Relaxed structures: SiC2N4

In SiC2N4, every Si atom was replaced by Ge or Sn. Each began in the structure of SiC2N4, and the atoms and the lattice relaxed within its symmetry.

SiC2N4 (Pn-3m), relaxed in BLYP (VASP):
{"group": "Pn-3m", "origin": 2, "cell": {"a": 6.697}, "sites": [["C", "4c", 0, 0, 0.5], ["N", "8e", 0.1042, 0.1042, 0.3958], ["Si", "2a", 0.25, 0.25, 0.25]]}

SiC2N4 (Pn-3m), relaxed in B1WC (VASP):
{"group": "Pn-3m", "origin": 2, "cell": {"a": 6.635}, "sites": [["C", "4c", 0, 0, 0.5], ["N", "8e", 0.1044, 0.1044, 0.3956], ["Si", "2a", 0.25, 0.25, 0.25]]}

GeC2N4 (Pn-3m), unstable to distortion according to a learned potential, relaxed in PBEsol (GPAW) (doubtful: two programs disagree under PBEsol):
{"group": "Pn-3m", "origin": 2, "cell": {"a": 6.902}, "sites": [["C", "4c", 0, 0, 0.5], ["Ge", "2a", 0.25, 0.25, 0.25], ["N", "8e", 0.1009, 0.1009, 0.3991]]}

GeC2N4 (Pn-3m), unstable to distortion according to a learned potential, relaxed in SCAN+rVV10 (VASP):
{"group": "Pn-3m", "origin": 2, "cell": {"a": 6.84}, "sites": [["C", "4c", 0, 0, 0.5], ["Ge", "2a", 0.25, 0.25, 0.25], ["N", "8e", 0.1012, 0.1012, 0.3988]]}

GeC2N4 (Pn-3m), unstable to distortion according to a learned potential, relaxed in WC (SIESTA):
{"group": "Pn-3m", "origin": 2, "cell": {"a": 6.949}, "sites": [["C", "4c", 0, 0, 0.5], ["Ge", "2a", 0.25, 0.25, 0.25], ["N", "8e", 0.1022, 0.1022, 0.3978]]}

SnC2N4 (Pn-3m), unstable to distortion according to a learned potential, relaxed in BLYP (VASP):
{"group": "Pn-3m", "origin": 2, "cell": {"a": 7.369}, "sites": [["C", "4c", 0, 0, 0.5], ["N", "8e", 0.0949, 0.0949, 0.4051], ["Sn", "2a", 0.25, 0.25, 0.25]]}

SnC2N4 (Pn-3m), unstable to distortion according to a learned potential, relaxed in r2SCAN+rVV10 (VASP):
{"group": "Pn-3m", "origin": 2, "cell": {"a": 7.289}, "sites": [["C", "4c", 0, 0, 0.5], ["N", "8e", 0.0954, 0.0954, 0.4046], ["Sn", "2a", 0.25, 0.25, 0.25]]}

SnC2N4 (Pn-3m), unstable to distortion according to a learned potential, relaxed in SCAN+rVV10 (VASP):
{"group": "Pn-3m", "origin": 2, "cell": {"a": 7.279}, "sites": [["C", "4c", 0, 0, 0.5], ["N", "8e", 0.0953, 0.0953, 0.4047], ["Sn", "2a", 0.25, 0.25, 0.25]]}

SnC2N4 (Pn-3m), unstable to distortion according to a learned potential, relaxed in B1WC (VASP):
{"group": "Pn-3m", "origin": 2, "cell": {"a": 7.264}, "sites": [["C", "4c", 0, 0, 0.5], ["N", "8e", 0.0955, 0.0955, 0.4045], ["Sn", "2a", 0.25, 0.25, 0.25]]}

SnC2N4 (Pn-3m), unstable to distortion according to a learned potential, relaxed in WC (SIESTA):
{"group": "Pn-3m", "origin": 2, "cell": {"a": 7.384}, "sites": [["C", "4c", 0, 0, 0.5], ["N", "8e", 0.0965, 0.0965, 0.4035], ["Sn", "2a", 0.25, 0.25, 0.25]]}

GeC2N4 (Pn-3m), held on the lattice of SiC2N4, relaxed in HSE06 (VASP):
{"group": "Pn-3m", "origin": 2, "cell": {"a": 6.636}, "sites": [["C", "4c", 0, 0, 0.5], ["Ge", "2a", 0.25, 0.25, 0.25], ["N", "8e", 0.1023, 0.1023, 0.3977]]}

GeC2N4 (Pn-3m), held on the lattice of SiC2N4, relaxed in PBEsol (GPAW):
{"group": "Pn-3m", "origin": 2, "cell": {"a": 6.679}, "sites": [["C", "4c", 0, 0, 0.5], ["Ge", "2a", 0.25, 0.25, 0.25], ["N", "8e", 0.102, 0.102, 0.398]]}

GeC2N4 (Pn-3m), held on the lattice of SiC2N4, relaxed in r2SCAN (VASP):
{"group": "Pn-3m", "origin": 2, "cell": {"a": 6.642}, "sites": [["C", "4c", 0, 0, 0.5], ["Ge", "2a", 0.25, 0.25, 0.25], ["N", "8e", 0.1024, 0.1024, 0.3976]]}

GeC2N4 (Pn-3m), held on the lattice of SiC2N4, relaxed in SCAN+rVV10 (VASP):
{"group": "Pn-3m", "origin": 2, "cell": {"a": 6.626}, "sites": [["C", "4c", 0, 0, 0.5], ["Ge", "2a", 0.25, 0.25, 0.25], ["N", "8e", 0.1024, 0.1024, 0.3976]]}

GeC2N4 (Pn-3m), held on the lattice of SiC2N4, relaxed in WC (SIESTA):
{"group": "Pn-3m", "origin": 2, "cell": {"a": 6.737}, "sites": [["C", "4c", 0, 0, 0.5], ["Ge", "2a", 0.25, 0.25, 0.25], ["N", "8e", 0.1033, 0.1033, 0.3967]]}
